Crystal record: CsRb3Au4 (Im-3m)

This crystal was modelled from CsAu (Pm-3m) by replacing 75% of the Cs by Rb in an ordered pattern.

VASP relaxed the cell in r2SCAN, with PBE PAW potentials (Rb_sv, Cs_sv, Au), a 450 eV cutoff, Gaussian smearing of 0.02 eV. A copy was also relaxed with LDA (VASP) and the machine-learned potential PET-MAD-S 1.6.

Computing times, on virtual CPUs of a shared server
Method | k-points | One run
r2SCAN (VASP) | 4×4×4 | not given
r2SCAN (GPAW) | 4×4×4 | 2.4 min on 4 CPUs
LDA (VASP) | 4×4×4 | not given
PET-MAD-S 1.6 | n/a | under 1 s on 1 CPU
One run is the wall time to compute the 8-atom cell from scratch, at fixed geometry with those k-points, plus any analysis of its bands, orbitals and charges, which differs between methods.

data_CsRb3Au4
_symmetry_space_group_name_H-M 'Im-3m'
_symmetry_Int_Tables_number 229
_cell_length_a 8.302
_cell_length_b 8.302
_cell_length_c 8.302
_cell_angle_alpha 90
_cell_angle_beta 90
_cell_angle_gamma 90
loop_
_atom_site_label
_atom_site_fract_x
_atom_site_fract_y
_atom_site_fract_z
Rb1 0 0 0.5
Cs1 0 0 0
Au1 0.25 0.25 0.25

At 0 K, LDA finds a vibration that is very soft or unstable. Its r2SCAN energy of mixing from CsAu and RbAu in the Pm-3m structure is +6 meV/atom.

Property | r2SCAN | LDA | PET-MAD-S 1.6
Band gap (eV) | 0.61 | 0.00 | n/a
Formation energy (eV/atom) | −0.323 | −0.129 | −0.297
Volume per atom (Å³) | 35.76 | 30.82 | 35.04
Bulk modulus (GPa) | n/a | 22 | 14
Harmonic-mean electron mass (m_e) | 0.264 | n/a | n/a
Harmonic-mean hole mass (m_e) | 0.19 | n/a | n/a
Shear modulus (GPa) | n/a | 9 | 8
Debye temperature from elasticity (K) | n/a | 115 | 109

In r2SCAN the gap is direct in this ordered cell; the valence edge is mainly Au s; the conduction edge is mainly Au p and Rb s.